Al4P2AsSb (I-4)

Al4P2AsSb was derived from Ga4P2AsSb (I-4; itself made from GaAs by substitution) by replacing Ga by Al.

PBEsol: plane-wave DFT (VASP), gave the structure
HSE06@PBE: hybrid DFT (GPAW), at the PBEsol geometry
PET-OMat-S: machine-learned potential, relaxed for itself
r2SCAN: meta-GGA DFT (VASP), at the PBEsol geometry

Computing times, on virtual CPUs of a shared server
Method | k-points | One run
PBEsol (VASP) | 7×7×7 | not given
r2SCAN (VASP) | 7×7×7 | not given
HSE06@PBE (GPAW) | 4×4×4 | 4.3 min on 2 CPUs
PET-OMat-S | n/a | under 1 s on 1 CPU
One run is the wall time to compute the 8-atom cell from scratch, at fixed geometry with those k-points, plus any analysis of its bands, orbitals and charges, which differs between methods.

The formation energy's elemental references include orthorhombic P.

The crystal is tetragonal (I-4). Its primitive cell in extended XYZ format, in Å:
8
Lattice="-2.2881 6.5695 0 -6.9565 -0.0003 0 4.6223 -3.2846 4.0297" pbc="T T T"
P -1.144 3.285 2.015
P 0 0 0
Al -3.423 2.619 2.066
Al 1.023 -0.914 1.964
Al -6.93 2.39 0.152
Al 0.085 2.474 3.878
As -4.622 3.285 0
Sb -3.478 0 2.015

Al has 1 As at 2.48, 2 P at 2.37 to 2.40 and 1 Sb at 2.62 Å.

Band gap (eV): PBEsol gives 1.08, HSE06@PBE gives 1.82, r2SCAN gives 1.51
Formation energy (eV/atom): PBEsol gives −0.395, PET-OMat-S gives −0.443
Volume per atom (Å³): PBEsol gives 23.02, PET-OMat-S gives 23.56
Bulk modulus (GPa): PET-OMat-S gives 69
Harmonic-mean hole mass (m_e): PBEsol gives 0.37

In PBEsol the gap is direct; the valence edge is mainly P p, As p and Sb p.

At 0 K, PET-OMat-S finds no imaginary vibration in a supercell of 64 atoms.